Relaxed structures: Ba2RuFeO6

A uniaxial stress strained Ba2RuFeO6 along [111]. Positive strain is tensile. The atoms and the rest of the lattice relaxed, so that the only stress is the imposed one.

Ba2RuFeO6 (Fm-3m), -1.5% uniaxial strain along [111], spin-polarized, relaxed in r2SCAN (VASP):
{"group": "R-3m", "cell": {"a": 5.702, "c": 13.708}, "sites": [["Ba", "6c", 0, 0, 0.2499], ["Fe", "3a", 0, 0, 0], ["O", "18h", 0.0048, 0.5024, 0.249], ["Ru", "3b", 0, 0, 0.5]]}

Ba2RuFeO6 (Fm-3m), -1.5% uniaxial strain along [111], spin-polarized, relaxed in PBEsol (VASP):
{"group": "R-3m", "cell": {"a": 5.64, "c": 13.56}, "sites": [["Ba", "6c", 0, 0, 0.2499], ["Fe", "3a", 0, 0, 0], ["O", "18h", 0.0033, 0.5017, 0.2494], ["Ru", "3b", 0, 0, 0.5]]}

Ba2RuFeO6 (Fm-3m), -0.75% uniaxial strain along [111], spin-polarized, relaxed in r2SCAN (VASP):
{"group": "R-3m", "cell": {"a": 5.692, "c": 13.813}, "sites": [["Ba", "6c", 0, 0, 0.2499], ["Fe", "3a", 0, 0, 0], ["O", "18h", 0.0048, 0.5024, 0.2489], ["Ru", "3b", 0, 0, 0.5]]}

Ba2RuFeO6 (Fm-3m), -0.75% uniaxial strain along [111], spin-polarized, relaxed in PBEsol (VASP):
{"group": "R-3m", "cell": {"a": 5.633, "c": 13.664}, "sites": [["Ba", "6c", 0, 0, 0.2499], ["Fe", "3a", 0, 0, 0], ["O", "18h", 0.0039, 0.5019, 0.2492], ["Ru", "3b", 0, 0, 0.5]]}

Ba2RuFeO6 (Fm-3m), +0.75% uniaxial strain along [111], spin-polarized, relaxed in r2SCAN (VASP):
{"group": "R-3m", "cell": {"a": 5.672, "c": 14.021}, "sites": [["Ba", "6c", 0, 0, 0.25], ["Fe", "3a", 0, 0, 0], ["O", "18h", 0.0047, 0.5023, 0.2487], ["Ru", "3b", 0, 0, 0.5]]}

Ba2RuFeO6 (Fm-3m), +0.75% uniaxial strain along [111], spin-polarized, relaxed in PBEsol (VASP):
{"group": "R-3m", "cell": {"a": 5.618, "c": 13.87}, "sites": [["Ba", "6c", 0, 0, 0.25], ["Fe", "3a", 0, 0, 0], ["O", "18h", 0.0046, 0.5023, 0.2487], ["Ru", "3b", 0, 0, 0.5]]}

Ba2RuFeO6 (Fm-3m), +1.5% uniaxial strain along [111], spin-polarized, relaxed in r2SCAN (VASP):
{"group": "R-3m", "cell": {"a": 5.661, "c": 14.126}, "sites": [["Ba", "6c", 0, 0, 0.2501], ["Fe", "3a", 0, 0, 0], ["O", "18h", 0.0047, 0.5023, 0.2486], ["Ru", "3b", 0, 0, 0.5]]}

Ba2RuFeO6 (Fm-3m), +1.5% uniaxial strain along [111], spin-polarized, relaxed in PBEsol (VASP):
{"group": "R-3m", "cell": {"a": 5.61, "c": 13.973}, "sites": [["Ba", "6c", 0, 0, 0.2501], ["Fe", "3a", 0, 0, 0], ["O", "18h", 0.0048, 0.5024, 0.2485], ["Ru", "3b", 0, 0, 0.5]]}

Ba2RuFeO6 (Fm-3m), +1.5% uniaxial strain along [111], other dimensions held, spin-polarized, relaxed in r2SCAN (VASP):
{"group": "R-3m", "cell": {"a": 5.682, "c": 14.126}, "sites": [["Ba", "6c", 0, 0, 0.2501], ["Fe", "3a", 0, 0, 0], ["O", "18h", 0.0049, 0.5024, 0.2486], ["Ru", "3b", 0, 0, 0.5]]}

Ba2RuFeO6 (Fm-3m), +1.5% uniaxial strain along [111], other dimensions held, spin-polarized, relaxed in PBEsol (VASP):
{"group": "R-3m", "cell": {"a": 5.62, "c": 13.973}, "sites": [["Ba", "6c", 0, 0, 0.2501], ["Fe", "3a", 0, 0, 0], ["O", "18h", 0.0051, 0.5026, 0.2484], ["Ru", "3b", 0, 0, 0.5]]}
